Relaxed structures: SnSi2C3

In SnSi2C3, every Si atom was replaced by Ge or Pb. Each began in the structure of SnSi2C3, and the atoms and the lattice relaxed within its symmetry.

SnGe2C3 (Imm2), held on the lattice of SnSi2C3, relaxed in PBEsol:
{"group": "Imm2", "cell": {"a": 3.22, "b": 9.702, "c": 4.587}, "sites": [["C", "2a", 0, 0, 0.0357], ["C", "4d", 0, 0.3223, 0.9837], ["Ge", "4d", 0, 0.1691, 0.2491], ["Sn", "2b", 0, 0.5, 0.2487]]}
